Relaxed structures: ZnAsS3

Biaxial strain was applied to ZnAsS3 in the (001) plane. Positive strain is tensile. The atoms and the rest of the lattice relaxed, so that the only stress is the imposed one.

ZnAsS3 (C2/m), relaxed in HSE06+D3 (VASP):
{"group": "C2/m", "cell": {"a": 6.073, "b": 10.525, "c": 6.915, "beta": 107.54}, "sites": [["As", "4i", 0.0634, 0.5, 0.1799], ["S", "4i", 0.2401, 0, 0.2474], ["S", "8j", 0.2409, 0.1731, 0.7533], ["Zn", "4g", 0, 0.1676, 0]]}

ZnAsS3 (C2/m), relaxed in PBEsol+D3(BJ) (VASP):
{"group": "C2/m", "cell": {"a": 5.97, "b": 10.352, "c": 6.506, "beta": 107.93}, "sites": [["As", "4i", 0.068, 0.5, 0.1938], ["S", "4i", 0.2341, 0, 0.2621], ["S", "8j", 0.2321, 0.1781, 0.7395], ["Zn", "4g", 0, 0.1682, 0]]}

ZnAsS3 (C2/m), relaxed in LDA (CP2K):
{"group": "C2/m", "cell": {"a": 5.985, "b": 10.376, "c": 6.616, "beta": 107.76}, "sites": [["As", "4i", 0.0666, 0.5, 0.1895], ["S", "4i", 0.2329, 0, 0.2564], ["S", "8j", 0.2339, 0.178, 0.7457], ["Zn", "4g", 0, 0.1679, 0]]}

ZnAsS3 (C2/m), +0.5% biaxial strain in the (001) plane, relaxed in HSE06+D3 (VASP):
{"group": "C2/m", "cell": {"a": 6.103, "b": 10.579, "c": 6.904, "beta": 107.62}, "sites": [["As", "4i", 0.0636, 0.5, 0.1801], ["S", "4i", 0.2413, 0, 0.2473], ["S", "8j", 0.2414, 0.1725, 0.7537], ["Zn", "4g", 0, 0.1675, 0]]}

ZnAsS3 (C2/m), +0.5% biaxial strain in the (001) plane, relaxed in rVV10 (our DFT code):
{"group": "C2/m", "cell": {"a": 6.206, "b": 10.767, "c": 6.834, "beta": 107.81}, "sites": [["As", "4i", 0.066, 0.5, 0.1884], ["S", "4i", 0.2392, 0, 0.2553], ["S", "8j", 0.2376, 0.1744, 0.7462], ["Zn", "4g", 0, 0.1681, 0]]}

ZnAsS3 (C2/m), +0.5% biaxial strain in the (001) plane, relaxed in r2SCAN+D3(BJ) (our DFT code):
{"group": "C2/m", "cell": {"a": 6.095, "b": 10.571, "c": 6.783, "beta": 107.62}, "sites": [["As", "4i", 0.0645, 0.5, 0.1845], ["S", "4i", 0.2392, 0, 0.2514], ["S", "8j", 0.2398, 0.1738, 0.7506], ["Zn", "4g", 0, 0.1677, 0]]}

ZnAsS3 (C2/m), +0.5% biaxial strain in the (001) plane, relaxed in PBEsol+D3(BJ) (VASP):
{"group": "C2/m", "cell": {"a": 6.001, "b": 10.404, "c": 6.494, "beta": 108.06}, "sites": [["As", "4i", 0.0682, 0.5, 0.1942], ["S", "4i", 0.2351, 0, 0.2618], ["S", "8j", 0.2327, 0.1776, 0.7399], ["Zn", "4g", 0, 0.1683, 0]]}

ZnAsS3 (C2/m), +1% biaxial strain in the (001) plane, relaxed in HSE06+D3 (VASP):
{"group": "C2/m", "cell": {"a": 6.133, "b": 10.632, "c": 6.892, "beta": 107.69}, "sites": [["As", "4i", 0.0635, 0.5, 0.1804], ["S", "4i", 0.2421, 0, 0.247], ["S", "8j", 0.2422, 0.1719, 0.7539], ["Zn", "4g", 0, 0.1676, 0]]}

ZnAsS3 (C2/m), +1% biaxial strain in the (001) plane, relaxed in rVV10 (our DFT code):
{"group": "C2/m", "cell": {"a": 6.237, "b": 10.82, "c": 6.821, "beta": 107.93}, "sites": [["As", "4i", 0.0661, 0.5, 0.1888], ["S", "4i", 0.2402, 0, 0.2551], ["S", "8j", 0.2381, 0.1739, 0.7464], ["Zn", "4g", 0, 0.1682, 0]]}

ZnAsS3 (C2/m), +1% biaxial strain in the (001) plane, relaxed in r2SCAN+D3(BJ) (our DFT code):
{"group": "C2/m", "cell": {"a": 6.125, "b": 10.624, "c": 6.771, "beta": 107.73}, "sites": [["As", "4i", 0.0646, 0.5, 0.1848], ["S", "4i", 0.2401, 0, 0.2511], ["S", "8j", 0.2405, 0.1733, 0.7509], ["Zn", "4g", 0, 0.1678, 0]]}

ZnAsS3 (C2/m), +1% biaxial strain in the (001) plane, relaxed in PBEsol+D3(BJ) (VASP):
{"group": "C2/m", "cell": {"a": 6.03, "b": 10.455, "c": 6.482, "beta": 108.2}, "sites": [["As", "4i", 0.0685, 0.5, 0.1946], ["S", "4i", 0.2362, 0, 0.2614], ["S", "8j", 0.2333, 0.1771, 0.7402], ["Zn", "4g", 0, 0.1683, 0]]}

ZnAsS3 (C2/m), +1.5% biaxial strain in the (001) plane, relaxed in HSE06+D3 (VASP):
{"group": "C2/m", "cell": {"a": 6.164, "b": 10.684, "c": 6.882, "beta": 107.78}, "sites": [["As", "4i", 0.0636, 0.5, 0.1807], ["S", "4i", 0.2431, 0, 0.2469], ["S", "8j", 0.2429, 0.1714, 0.7542], ["Zn", "4g", 0, 0.1676, 0]]}

ZnAsS3 (C2/m), +1.5% biaxial strain in the (001) plane, relaxed in rVV10 (our DFT code):
{"group": "C2/m", "cell": {"a": 6.268, "b": 10.874, "c": 6.808, "beta": 108.04}, "sites": [["As", "4i", 0.0663, 0.5, 0.1892], ["S", "4i", 0.2412, 0, 0.2549], ["S", "8j", 0.2387, 0.1734, 0.7466], ["Zn", "4g", 0, 0.1683, 0]]}

ZnAsS3 (C2/m), +1.5% biaxial strain in the (001) plane, relaxed in r2SCAN+D3(BJ) (our DFT code):
{"group": "C2/m", "cell": {"a": 6.155, "b": 10.676, "c": 6.76, "beta": 107.83}, "sites": [["As", "4i", 0.0647, 0.5, 0.1851], ["S", "4i", 0.2411, 0, 0.2509], ["S", "8j", 0.2411, 0.1727, 0.7512], ["Zn", "4g", 0, 0.1678, 0]]}

ZnAsS3 (C2/m), +1.5% biaxial strain in the (001) plane, relaxed in PBEsol+D3(BJ) (VASP):
{"group": "C2/m", "cell": {"a": 6.06, "b": 10.507, "c": 6.468, "beta": 108.33}, "sites": [["As", "4i", 0.0688, 0.5, 0.1951], ["S", "4i", 0.2375, 0, 0.2613], ["S", "8j", 0.2337, 0.1765, 0.7407], ["Zn", "4g", 0, 0.1685, 0]]}

ZnAsS3 (C2/m), +1.5% biaxial strain in the (001) plane, relaxed in LDA (CP2K):
{"group": "C2/m", "cell": {"a": 6.074, "b": 10.532, "c": 6.568, "beta": 108.16}, "sites": [["As", "4i", 0.0674, 0.5, 0.1911], ["S", "4i", 0.2361, 0, 0.256], ["S", "8j", 0.2353, 0.1765, 0.7466], ["Zn", "4g", 0, 0.1683, 0]]}

ZnAsS3 (C2/m), +1.5% biaxial strain in the (001) plane, other dimensions held, relaxed in HSE06+D3 (VASP):
{"group": "C2/m", "cell": {"a": 6.164, "b": 10.684, "c": 6.926, "beta": 107.79}, "sites": [["As", "4i", 0.0635, 0.5, 0.1796], ["S", "4i", 0.243, 0, 0.2454], ["S", "8j", 0.243, 0.1714, 0.7555], ["Zn", "4g", 0, 0.1675, 0]]}

ZnAsS3 (C2/m), +1.5% biaxial strain in the (001) plane, other dimensions held, relaxed in rVV10 (our DFT code):
{"group": "C2/m", "cell": {"a": 6.268, "b": 10.874, "c": 6.856, "beta": 107.96}, "sites": [["As", "4i", 0.0659, 0.5, 0.1879], ["S", "4i", 0.2412, 0, 0.2538], ["S", "8j", 0.2389, 0.1734, 0.748], ["Zn", "4g", 0, 0.1681, 0]]}

ZnAsS3 (C2/m), +1.5% biaxial strain in the (001) plane, other dimensions held, relaxed in r2SCAN+D3(BJ) (our DFT code):
{"group": "C2/m", "cell": {"a": 6.155, "b": 10.676, "c": 6.802, "beta": 107.77}, "sites": [["As", "4i", 0.0644, 0.5, 0.184], ["S", "4i", 0.2408, 0, 0.2496], ["S", "8j", 0.2414, 0.1727, 0.7524], ["Zn", "4g", 0, 0.1678, 0]]}

ZnAsS3 (C2/m), +1.5% biaxial strain in the (001) plane, other dimensions held, relaxed in PBEsol+D3(BJ) (VASP):
{"group": "C2/m", "cell": {"a": 6.06, "b": 10.507, "c": 6.516, "beta": 108.19}, "sites": [["As", "4i", 0.0681, 0.5, 0.1936], ["S", "4i", 0.2369, 0, 0.2599], ["S", "8j", 0.2343, 0.1765, 0.7421], ["Zn", "4g", 0, 0.1682, 0]]}
